Relaxed structures: RhCu

Films of RhCu were cut with (001), (100), (110) or (101) faces. Each has the bulk's composition, and bare surfaces. Indices refer to the conventional cell of the ordered crystal (I41/amd). On the cubic axes of the simpler crystal in which Cu and Rh aren't told apart, (001) is of the type {100}, (100) is of the type {100}, (110) is of the type {110} and (101) is of the type {210}. The in-plane lattice was held at the bulk's, and all atoms relaxed.

The (001) surface of RhCu (I41/amd), 11.1 Å film, relaxed in r2SCAN:
12
Lattice="3.7032 0 0 0 3.7032 0 0 0 22.2386" pbc="T T F"
Rh 0 0 6.529
Cu 1.852 1.852 6.523
Cu 1.852 0 8.337
Rh 0 1.852 8.348
Cu 0 0 10.193
Rh 1.852 1.852 10.187
Cu 0 1.852 12.046
Rh 1.852 0 12.052
Rh 0 0 13.891
Cu 1.852 1.852 13.902
Cu 1.852 0 15.716
Rh 0 1.852 15.709

The (001) surface of RhCu (I41/amd), 11.1 Å film, relaxed in PBEsol:
12
Lattice="3.6855 0 0 0 3.6855 0 0 0 22.2386" pbc="T T F"
Cu 1.843 1.843 6.536
Rh 0 0 6.557
Cu 1.843 0 8.352
Rh 0 1.843 8.359
Cu 0 0 10.197
Rh 1.843 1.843 10.192
Rh 1.843 0 12.047
Cu 0 1.843 12.042
Rh 0 0 13.88
Cu 1.843 1.843 13.887
Cu 1.843 0 15.702
Rh 0 1.843 15.682

The (100) surface of RhCu (I41/amd), 11.1 Å film, relaxed in r2SCAN:
24
Lattice="3.7032 0 0 0 7.4275 0 0 0 22.214" pbc="T T F"
Cu 0 1.788 6.475
Cu 1.852 3.783 6.475
Rh 0 5.627 6.588
Rh 1.852 7.371 6.588
Rh 1.852 1.86 8.254
Rh 0 3.711 8.254
Cu 0 0.015 8.388
Cu 1.852 5.555 8.388
Cu 0 1.864 10.144
Cu 1.852 3.707 10.144
Rh 1.852 0.002 10.213
Rh 0 5.568 10.213
Rh 1.852 1.855 12.001
Rh 0 3.716 12.001
Cu 1.852 5.578 12.07
Cu 0 7.42 12.07
Cu 0 1.842 13.825
Cu 1.852 3.729 13.825
Rh 0 5.574 13.96
Rh 1.852 7.424 13.96
Rh 1.852 1.914 15.626
Rh 0 3.657 15.626
Cu 0 0.069 15.739
Cu 1.852 5.502 15.739

The (100) surface of RhCu (I41/amd), 11.1 Å film, relaxed in PBEsol:
24
Lattice="3.6855 0 0 0 7.3913 0 0 0 22.214" pbc="T T F"
Cu 0 1.786 6.497
Cu 1.843 3.757 6.497
Rh 0 5.599 6.605
Rh 1.843 7.336 6.605
Rh 1.843 1.851 8.273
Rh 0 3.692 8.273
Cu 0 0.014 8.398
Cu 1.843 5.529 8.398
Rh 1.843 0.004 10.214
Cu 0 1.856 10.152
Cu 1.843 3.687 10.152
Rh 0 5.54 10.214
Rh 1.843 1.844 12
Rh 0 3.699 12
Cu 1.843 5.552 12.062
Cu 0 7.383 12.062
Cu 0 1.833 13.816
Cu 1.843 3.71 13.816
Rh 0 5.547 13.941
Rh 1.843 7.388 13.941
Rh 1.843 1.903 15.609
Rh 0 3.64 15.609
Cu 0 0.061 15.717
Cu 1.843 5.482 15.717

The (110) surface of RhCu (I41/amd), 11.7 Å film, relaxed in r2SCAN:
18
Lattice="4.5441 -0.0004 0 -1.5258 4.2802 0 0 0 23.4244" pbc="T T F"
Cu 1.509 2.14 6.503
Rh 0 0 6.641
Cu 2.272 0 7.746
Rh -0.763 2.14 7.719
Cu 0 0 9.139
Rh 1.509 2.14 9.084
Rh 2.272 0 10.419
Cu -0.763 2.14 10.385
Rh 0 0 11.712
Cu 1.509 2.14 11.712
Cu 2.272 0 13.04
Rh -0.763 2.14 13.005
Cu 0 0 14.285
Rh 1.509 2.14 14.341
Rh 2.272 0 15.705
Cu -0.763 2.14 15.678
Rh 0 0 16.784
Cu 1.509 2.14 16.921

The (110) surface of RhCu (I41/amd), 11.7 Å film, relaxed in PBEsol:
18
Lattice="4.5221 -0.0002 0 -1.5183 4.2596 0 0 0 23.4244" pbc="T T F"
Cu 1.502 2.13 6.528
Rh 0 0 6.666
Rh -0.759 2.13 7.741
Cu 2.261 0 7.767
Rh 1.502 2.13 9.097
Cu 0 0 9.153
Rh 2.261 0 10.422
Cu -0.759 2.13 10.392
Rh 0 0 11.712
Cu 1.502 2.13 11.712
Cu 2.261 0 13.032
Rh -0.759 2.13 13.002
Cu 0 0 14.271
Rh 1.502 2.13 14.327
Rh 2.261 0 15.683
Cu -0.759 2.13 15.657
Rh 0 0 16.758
Cu 1.502 2.13 16.897

The (101) surface of RhCu (I41/amd), 9.9 Å film, relaxed in r2SCAN:
12
Lattice="3.7032 0 0 -1.8516 4.1497 0 0 0 22.0702" pbc="T T F"
Cu 0 2.41 6.608
Rh 1.852 0.819 7.405
Rh 1.852 3.322 8.061
Cu 0 1.644 9.002
Cu 0 4.129 9.809
Rh 1.852 2.485 10.598
Rh 0 0.811 11.472
Cu 0 3.318 12.261
Cu 1.852 1.652 13.068
Rh 1.852 4.125 14.009
Rh 0 2.478 14.665
Cu 1.852 0.887 15.462

The (101) surface of RhCu (I41/amd), 9.9 Å film, relaxed in PBEsol:
12
Lattice="3.6855 0 0 -1.8428 4.1296 0 0 0 22.0702" pbc="T T F"
Cu 0 2.408 6.625
Rh 1.843 0.819 7.417
Rh 1.843 3.307 8.079
Cu 0 1.638 9.01
Cu 0 4.11 9.813
Rh 1.843 2.473 10.604
Rh 0 0.808 11.466
Cu 0 3.3 12.258
Cu 1.843 1.643 13.061
Rh 1.843 4.103 13.991
Rh 0 2.462 14.653
Cu 1.843 0.873 15.445
